Relaxed structures: In2Al2P3Sb

In In2Al2P3Sb, a fraction x of the P atoms was replaced by As. Every composition used one cell of 8 atoms with 3 of these sites, and the atoms and the lattice relaxed.

In2Al2P3Sb (Amm2), relaxed in PBEsol (VASP):
{"group": "Amm2", "cell": {"a": 4.137, "b": 8.222, "c": 11.685}, "sites": [["Al", "2b", 0.5, 0, 0.5157], ["Al", "2b", 0.5, 0, 0.9979], ["In", "4d", 0, 0.2371, 0.7432], ["P", "2a", 0, 0, 0.8856], ["P", "4e", 0.5, 0.248, 0.1151], ["Sb", "2a", 0, 0, 0.3843]]}

In2Al2P3Sb (Amm2), relaxed in PBEsol+D3(BJ) (GPAW):
{"group": "Amm2", "cell": {"a": 4.096, "b": 8.146, "c": 11.556}, "sites": [["Al", "2b", 0.5, 0, 0.5157], ["Al", "2b", 0.5, 0, 0.9978], ["In", "4d", 0, 0.237, 0.7432], ["P", "2a", 0, 0, 0.8856], ["P", "4e", 0.5, 0.2474, 0.1151], ["Sb", "2a", 0, 0, 0.3842]]}

In2Al2AsP2Sb (Pm), relaxed in PBEsol+D3(BJ) (GPAW):
{"group": "Pm", "cell": {"a": 7.126, "b": 4.126, "c": 7.141, "beta": 109.5}, "sites": [["Al", "1b", 0.0022, 0.5, 0.0104], ["Al", "1b", 0.5072, 0.5, 0.4803], ["As", "1b", 0.8667, 0.5, 0.6392], ["In", "1a", 0.5069, 0, 0.0189], ["In", "1a", 0.9833, 0, 0.4892], ["P", "1a", 0.8856, 0, 0.1145], ["P", "1b", 0.364, 0.5, 0.1312], ["Sb", "1a", 0.3841, 0, 0.6165]]}

In2Al2As2PSb (Amm2), relaxed in r2SCAN (VASP):
{"group": "Amm2", "cell": {"a": 4.207, "b": 8.411, "c": 11.939}, "sites": [["Al", "2b", 0.5, 0, 0.5109], ["Al", "2b", 0.5, 0, 0.9945], ["As", "4e", 0.5, 0.2484, 0.1148], ["In", "4d", 0, 0.2366, 0.7477], ["P", "2a", 0, 0, 0.8859], ["Sb", "2a", 0, 0, 0.3837]]}

In2Al2As3Sb (Amm2), relaxed in r2SCAN (VASP):
{"group": "Amm2", "cell": {"a": 4.255, "b": 8.467, "c": 12.041}, "sites": [["Al", "2b", 0.5, 0, 0.5103], ["Al", "2b", 0.5, 0, 0.9988], ["As", "2a", 0, 0, 0.8858], ["As", "4e", 0.5, 0.2489, 0.115], ["In", "4d", 0, 0.2411, 0.7454], ["Sb", "2a", 0, 0, 0.3843]]}
